Relaxed structures: MgPd6Au

In MgPd6Au, every Mg atom was replaced by Al, Cd or In. Each began in the structure of MgPd6Au, and the atoms and the lattice relaxed within its symmetry.

AlPd6Au (P4/mmm), held on the lattice of MgPd6Au, relaxed in PBEsol (Quantum ESPRESSO):
{"group": "P4/mmm", "cell": {"a": 3.912, "c": 7.851}, "sites": [["Al", "1a", 0, 0, 0], ["Au", "1b", 0, 0, 0.5], ["Pd", "1c", 0.5, 0.5, 0], ["Pd", "1d", 0.5, 0.5, 0.5], ["Pd", "4i", 0, 0.5, 0.2406]]}
